Relaxed structures: LaYPt2

Films of LaYPt2 with (010) faces were cut to different thicknesses. Each has the bulk's composition, and bare surfaces. Indices refer to the conventional cell of the ordered crystal (Amm2). The in-plane lattice was held at the bulk's, and all atoms relaxed.

LaYPt2 (Amm2), relaxed in PBEsol:
{"group": "Amm2", "cell": {"a": 4.489, "b": 3.823, "c": 10.676}, "sites": [["La", "2a", 0, 0, 0.9994], ["Pt", "2a", 0, 0, 0.7272], ["Pt", "2b", 0.5, 0, 0.5515], ["Y", "2b", 0.5, 0, 0.2739]]}

LaYPt2 (Amm2), relaxed in r2SCAN+D3(BJ)-ATM:
{"group": "Amm2", "cell": {"a": 4.512, "b": 3.858, "c": 10.767}, "sites": [["La", "2a", 0, 0, 0.9996], ["Pt", "2a", 0, 0, 0.7283], ["Pt", "2b", 0.5, 0, 0.5506], ["Y", "2b", 0.5, 0, 0.2736]]}

The (010) surface of LaYPt2 (Amm2), 3.8 Å film, relaxed in r2SCAN:
8
Lattice="10.8012 0 0 0 4.5236 0 0 0 14.9115" pbc="T T F"
La 5.054 0 6.18
Y 8.738 2.262 6.388
Pt 2.371 0 7.263
Pt 0.602 2.262 7.302
Pt 7.771 0 7.648
Pt 6.002 2.262 7.609
Y 3.337 2.262 8.524
La 10.455 0 8.731

The (010) surface of LaYPt2 (Amm2), 3.8 Å film, relaxed in PBEsol:
8
Lattice="10.6748 0 0 0 4.4892 0 0 0 14.9115" pbc="T T F"
La 4.983 0 6.203
Y 8.644 2.245 6.381
Pt 2.33 0 7.279
Pt 0.612 2.245 7.298
Pt 7.667 0 7.633
Pt 5.949 2.245 7.613
Y 3.306 2.245 8.531
La 10.32 0 8.708

The (010) surface of LaYPt2 (Amm2), 3.8 Å film, relaxed in r2SCAN+D3(BJ)-ATM:
8
Lattice="10.7673 0 0 0 4.5123 0 0 0 14.9115" pbc="T T F"
La 5.033 0 6.176
Y 8.714 2.256 6.38
Pt 2.361 0 7.264
Pt 0.603 2.256 7.301
Pt 7.745 0 7.647
Pt 5.986 2.256 7.611
Y 3.331 2.256 8.531
La 10.417 0 8.735

The (010) surface of LaYPt2 (Amm2), 5.7 Å film, relaxed in r2SCAN:
12
Lattice="10.8012 0 0 0 4.5236 0 0 0 16.823" pbc="T T F"
Pt 0.551 2.262 6.53
Pt 2.471 0 6.569
La 5.222 0 6.554
Y 8.541 2.262 6.716
La 0.095 0 8.412
Pt 7.853 0 8.412
Y 2.885 2.262 8.412
Pt 5.89 2.262 8.412
Y 8.541 2.262 10.107
Pt 2.471 0 10.254
La 5.222 0 10.269
Pt 0.551 2.262 10.293

The (010) surface of LaYPt2 (Amm2), 5.7 Å film, relaxed in PBEsol:
12
Lattice="10.6748 0 0 0 4.4892 0 0 0 16.823" pbc="T T F"
Pt 2.419 0 6.598
La 5.151 0 6.573
Pt 0.576 2.245 6.566
Y 8.447 2.245 6.729
La 0.084 0 8.412
Pt 7.738 0 8.412
Y 2.862 2.245 8.412
Pt 5.835 2.245 8.412
Y 8.447 2.245 10.094
Pt 2.419 0 10.225
La 5.151 0 10.25
Pt 0.576 2.245 10.257

The (010) surface of LaYPt2 (Amm2), 5.7 Å film, relaxed in r2SCAN+D3(BJ)-ATM:
12
Lattice="10.7673 0 0 0 4.5123 0 0 0 16.823" pbc="T T F"
Pt 0.551 2.256 6.53
Pt 2.46 0 6.569
La 5.207 0 6.551
Y 8.513 2.256 6.713
La 0.092 0 8.412
Pt 7.828 0 8.412
Y 2.879 2.256 8.412
Pt 5.872 2.256 8.412
Y 8.513 2.256 10.11
Pt 2.46 0 10.254
La 5.207 0 10.272
Pt 0.551 2.256 10.293

The (010) surface of LaYPt2 (Amm2), 7.6 Å film, relaxed in r2SCAN:
16
Lattice="10.8012 0 0 0 4.5236 0 0 0 18.7345" pbc="T T F"
La 5.17 0 6.383
Y 8.595 2.262 6.619
Pt 0.603 2.262 6.729
Pt 2.411 0 6.77
Pt 7.829 0 8.14
Pt 5.949 2.262 8.056
La 0.009 0 8.513
Y 2.964 2.262 8.454
La 5.41 0 10.222
Y 8.364 2.262 10.281
Pt 2.429 0 10.594
Pt 0.548 2.262 10.679
Pt 7.811 0 11.964
Pt 6.004 2.262 12.005
Y 3.195 2.262 12.116
La 10.57 0 12.352

The (010) surface of LaYPt2 (Amm2), 7.6 Å film, relaxed in PBEsol:
16
Lattice="10.6748 0 0 0 4.4892 0 0 0 18.7345" pbc="T T F"
La 5.103 0 6.425
Y 8.503 2.245 6.629
Pt 2.374 0 6.836
Pt 0.618 2.245 6.78
Pt 7.721 0 8.141
Pt 5.89 2.245 8.082
La 10.67 0 8.533
Y 2.933 2.245 8.504
La 5.333 0 10.202
Y 8.27 2.245 10.231
Pt 2.384 0 10.593
Pt 0.552 2.245 10.653
Pt 7.711 0 11.898
Pt 5.955 2.245 11.954
Y 3.166 2.245 12.105
La 10.44 0 12.309

The (010) surface of LaYPt2 (Amm2), 7.6 Å film, relaxed in r2SCAN+D3(BJ)-ATM:
16
Lattice="10.7673 0 0 0 4.5123 0 0 0 18.7345" pbc="T T F"
La 5.153 0 6.386
Y 8.57 2.256 6.617
Pt 0.603 2.256 6.736
Pt 2.401 0 6.78
Pt 7.806 0 8.145
Pt 5.93 2.256 8.063
La 0.005 0 8.519
Y 2.956 2.256 8.463
La 5.388 0 10.216
Y 8.34 2.256 10.272
Pt 2.422 0 10.589
Pt 0.546 2.256 10.672
Pt 7.785 0 11.954
Pt 5.986 2.256 11.998
Y 3.186 2.256 12.118
La 10.536 0 12.349
